Relaxed structures: La8Ir3Te4Se

One point defect at a time was put into La8Ir3Te4Se: Se-on-Ir antisite; La-on-Ir antisite; La interstitial. The perfect cell has 32 atoms. Its lattice was held, and the atoms relaxed.

A neutral Se-on-Ir antisite in La8Ir3Te4Se (R-3m), 32-atom cell, relaxed in r2SCAN:
{"group": "C2/m", "cell": {"a": 15.065, "b": 8.698, "c": 15.984, "beta": 108.31}, "sites": [["Ir", "2d", 0, 0.5, 0.5], ["Ir", "4e", 0.25, 0.25, 0], ["Ir", "4f", 0.25, 0.25, 0.5], ["La", "4i", 0.1296, 0.5, 0.888], ["La", "4i", 0.1318, 0, 0.8889], ["La", "4i", 0.1361, 0.5, 0.396], ["La", "4i", 0.1462, 0, 0.3984], ["La", "8j", 0.1159, 0.2647, 0.6075], ["La", "8j", 0.1359, 0.2512, 0.1063], ["Se", "2a", 0, 0, 0], ["Se", "2b", 0, 0.5, 0], ["Se", "2c", 0, 0, 0.5], ["Te", "4i", 0.2438, 0, 0.748], ["Te", "4i", 0.2469, 0.5, 0.7512], ["Te", "8j", 0.0085, 0.2463, 0.2479]]}

A neutral Se-on-Ir antisite in La8Ir3Te4Se (R-3m), 32-atom cell, relaxed in PBEsol:
{"group": "C2/m", "cell": {"a": 14.83, "b": 8.562, "c": 15.747, "beta": 108.3}, "sites": [["Ir", "2a", 0, 0, 0], ["Ir", "4e", 0.25, 0.25, 0], ["Ir", "4f", 0.25, 0.25, 0.5], ["La", "4i", 0.1319, 0, 0.8954], ["La", "4i", 0.1344, 0, 0.3911], ["La", "4i", 0.1366, 0.5, 0.3921], ["La", "4i", 0.1402, 0.5, 0.8941], ["La", "8j", 0.1208, 0.2377, 0.1074], ["La", "8j", 0.1289, 0.2488, 0.6102], ["Se", "2b", 0, 0.5, 0], ["Se", "2c", 0, 0, 0.5], ["Se", "2d", 0, 0.5, 0.5], ["Te", "4i", 0.2466, 0.5, 0.247], ["Te", "4i", 0.2493, 0, 0.2512], ["Te", "8j", 0.0025, 0.2528, 0.7473]]}

A neutral La-on-Ir antisite in La8Ir3Te4Se (R-3m), 32-atom cell, relaxed in r2SCAN:
32
Lattice="-4.3488 -7.5324 0 8.6976 0 0 -4.3488 -2.5108 15.1743" pbc="T T T"
Te 4.335 -7.508 0.007
La -0.014 -5.145 2.017
La 2.136 -1.197 2.098
La 6.534 -1.197 2.098
La 4.335 -5.093 2.207
Se 4.335 -2.378 3.75
Ir -2.159 -6.112 3.756
Ir 2.131 -6.112 3.756
La -0.014 -3.45 4.391
La -4.363 -7.356 5.252
La -0.014 -7.26 5.29
La -2.591 -3.833 5.719
La 2.564 -3.833 5.719
Te -2.186 -8.692 7.523
Te 2.158 -8.692 7.523
Te -0.014 -4.905 7.496
Te -4.363 -5.208 7.866
La -0.014 -2.563 9.717
La -2.012 -6.202 9.811
La 1.985 -6.202 9.811
La 4.335 -2.475 9.778
Se -4.363 -7.506 11.373
Ir -0.014 -7.537 11.39
Ir -2.176 -3.73 11.359
Ir 2.148 -3.73 11.359
La -0.014 -5.016 12.944
La -6.635 -8.852 12.978
La -2.09 -8.852 12.978
La -4.363 -4.875 12.969
Te -2.192 -6.264 15.133
Te 2.165 -6.264 15.133
Te -0.014 -2.531 15.116

A neutral La-on-Ir antisite in La8Ir3Te4Se (R-3m), 32-atom cell, relaxed in PBEsol:
32
Lattice="-4.281 -7.415 0 8.562 0 0 -4.281 -2.4716 14.9505" pbc="T T T"
Te 4.267 -7.388 0.022
La -0.014 -5.136 1.901
La 2.094 -1.18 2.09
La 6.441 -1.18 2.09
La 4.267 -4.989 2.16
Ir -2.12 -6.011 3.704
Ir 2.093 -6.011 3.704
Se 4.267 -2.344 3.708
La -0.014 -3.421 4.201
La -4.295 -7.259 5.244
La -0.014 -7.163 5.253
La -2.525 -3.735 5.639
La 2.498 -3.735 5.639
Te -2.142 -8.538 7.443
Te 2.115 -8.538 7.443
Te -0.014 -4.811 7.374
Te -4.295 -5.113 7.738
La -1.986 -6.104 9.646
La 1.959 -6.104 9.646
La -0.014 -2.505 9.561
La 4.267 -2.437 9.629
Se -4.295 -7.381 11.204
Ir -0.014 -7.428 11.231
Ir -2.142 -3.671 11.192
Ir 2.114 -3.671 11.192
La -0.014 -4.96 12.741
La -6.515 -8.708 12.813
La -2.074 -8.708 12.813
La -4.295 -4.803 12.791
Te -2.156 -6.156 14.909
Te 2.129 -6.156 14.909
Te -0.014 -2.57 14.878

A neutral La interstitial in La8Ir3Te4Se (R-3m), 32-atom cell, relaxed in r2SCAN:
33
Lattice="-4.3488 -7.5324 0 8.6976 0 0 -4.3488 -2.5108 15.1743" pbc="T T T"
La 4.349 -5.064 1.884
La 0 -4.971 2.074
La 2.081 -1.172 2.084
La 6.617 -1.172 2.084
Ir -2.163 -6.294 3.581
Ir 2.163 -6.294 3.581
Se 4.349 -2.542 3.587
Ir 0 -2.495 3.745
La -4.349 -7.233 5.056
La -2.294 -4.106 5.16
La 2.294 -4.106 5.16
La 0 -7.542 5.286
La 0 -2.453 6.366
Te 0 -5.23 7.524
Te -1.991 -8.664 7.649
Te 1.991 -8.664 7.649
Te -4.349 -5.037 7.591
La -2.09 -6.196 9.78
La 2.09 -6.196 9.78
La 4.349 -2.541 9.838
La 0 -2.706 9.891
Se -4.349 -7.539 11.343
Ir 0 -7.519 11.372
Ir -2.172 -3.767 11.367
Ir 2.172 -3.767 11.367
La -4.349 -4.886 12.922
La -6.626 -8.801 12.964
La -2.072 -8.801 12.964
La 0 -5.008 12.953
Te -4.349 -10.013 15.101
Te -2.214 -6.228 15.075
Te 2.214 -6.228 15.075
Te 4.349 -2.521 15.08

A neutral La interstitial in La8Ir3Te4Se (R-3m), 32-atom cell, relaxed in PBEsol:
33
Lattice="-4.281 -7.415 0 8.562 0 0 -4.281 -2.4716 14.9505" pbc="T T T"
La 4.281 -4.993 1.871
La 0 -4.901 2.031
La 2.047 -1.181 2.026
La 6.515 -1.181 2.026
Ir -2.133 -6.183 3.519
Ir 2.133 -6.183 3.519
Se 4.281 -2.493 3.531
Ir 0 -2.456 3.68
La -4.281 -7.124 5.008
La -2.268 -3.991 5.138
La 2.268 -3.991 5.138
La 0 -7.381 5.156
La 0 -2.396 6.324
Te 0 -5.161 7.41
Te -1.913 -8.511 7.516
Te 1.913 -8.511 7.516
Te -4.281 -4.964 7.501
La -2.065 -6.095 9.63
La 2.065 -6.095 9.63
La 0 -2.645 9.702
La 4.281 -2.504 9.701
Se -4.281 -7.428 11.162
Ir 0 -7.409 11.198
Ir -2.134 -3.715 11.204
Ir 2.134 -3.715 11.204
La -6.506 -8.677 12.778
La -2.056 -8.677 12.778
La 0 -4.949 12.767
La -4.281 -4.844 12.753
Te -2.175 -6.149 14.851
Te 2.175 -6.149 14.851
Te 0 -2.46 14.878
Te 4.281 -2.489 14.851
